Relaxed structures: InGa3Se2S2

A uniaxial stress strained InGa3Se2S2 along [1-100]. Positive strain is tensile. The atoms and the rest of the lattice relaxed, so that the only stress is the imposed one.

InGa3Se2S2 (P3m1), -3% uniaxial strain along [1-100], relaxed in PBE+D3(BJ):
{"group": "Cm", "cell": {"a": 6.3, "b": 3.782, "c": 15.992, "beta": 90.01}, "sites": [["Ga", "2a", 0.1696, 0.5, 0.3206], ["Ga", "2a", 0.1715, 0.5, 0.1676], ["Ga", "2a", 0.4965, 0.5, 0.67], ["In", "2a", 0.4969, 0.5, 0.8338], ["S", "2a", 0.0082, 0, 0.1034], ["S", "2a", 0.1577, 0.5, 0.9141], ["Se", "2a", 0.0076, 0, 0.3961], ["Se", "2a", 0.1587, 0.5, 0.5944]]}

InGa3Se2S2 (P3m1), -1.5% uniaxial strain along [1-100], relaxed in PBE+D3(BJ):
{"group": "Cm", "cell": {"a": 6.397, "b": 3.764, "c": 15.956, "beta": 90.01}, "sites": [["Ga", "2a", 0.1665, 0.5, 0.3207], ["Ga", "2a", 0.1674, 0.5, 0.1673], ["Ga", "2a", 0.4999, 0.5, 0.6699], ["In", "2a", 0.0001, 0, 0.8341], ["S", "2a", 0.0023, 0, 0.1036], ["S", "2a", 0.164, 0.5, 0.9139], ["Se", "2a", 0.002, 0, 0.3958], ["Se", "2a", 0.1644, 0.5, 0.5947]]}

InGa3Se2S2 (P3m1), +1.5% uniaxial strain along [1-100], relaxed in PBE+D3(BJ):
{"group": "Cm", "cell": {"a": 6.592, "b": 3.737, "c": 15.856, "beta": 90.01}, "sites": [["Ga", "2a", 0.3332, 0, 0.3211], ["Ga", "2a", 0.3342, 0, 0.1666], ["Ga", "2a", 0.4999, 0.5, 0.6695], ["In", "2a", 0, 0, 0.8349], ["S", "2a", 0.0021, 0, 0.1038], ["S", "2a", 0.3308, 0, 0.9136], ["Se", "2a", 0.0018, 0, 0.3954], ["Se", "2a", 0.3313, 0, 0.595]]}

InGa3Se2S2 (P3m1), +3% uniaxial strain along [1-100], relaxed in PBE+D3(BJ):
{"group": "Cm", "cell": {"a": 6.689, "b": 3.725, "c": 15.795, "beta": 90.02}, "sites": [["Ga", "2a", 0.336, 0, 0.3213], ["Ga", "2a", 0.3379, 0, 0.1662], ["Ga", "2a", 0.4967, 0.5, 0.6693], ["In", "2a", 0.4972, 0.5, 0.8354], ["S", "2a", 0.0068, 0, 0.1039], ["S", "2a", 0.3258, 0, 0.9135], ["Se", "2a", 0.0064, 0, 0.3953], ["Se", "2a", 0.3266, 0, 0.5951]]}

InGa3Se2S2 (P3m1), +3% uniaxial strain along [1-100], other dimensions held, relaxed in PBE+D3(BJ):
{"group": "Cm", "cell": {"a": 6.689, "b": 3.75, "c": 15.908, "beta": 90.0}, "sites": [["Ga", "2a", 0.3354, 0, 0.679], ["Ga", "2a", 0.337, 0, 0.8333], ["Ga", "2a", 0.4975, 0.5, 0.3302], ["In", "2a", 0.4978, 0.5, 0.165], ["S", "2a", 0.0054, 0, 0.895], ["S", "2a", 0.3272, 0, 0.0878], ["Se", "2a", 0.005, 0, 0.6058], ["Se", "2a", 0.328, 0, 0.4037]]}
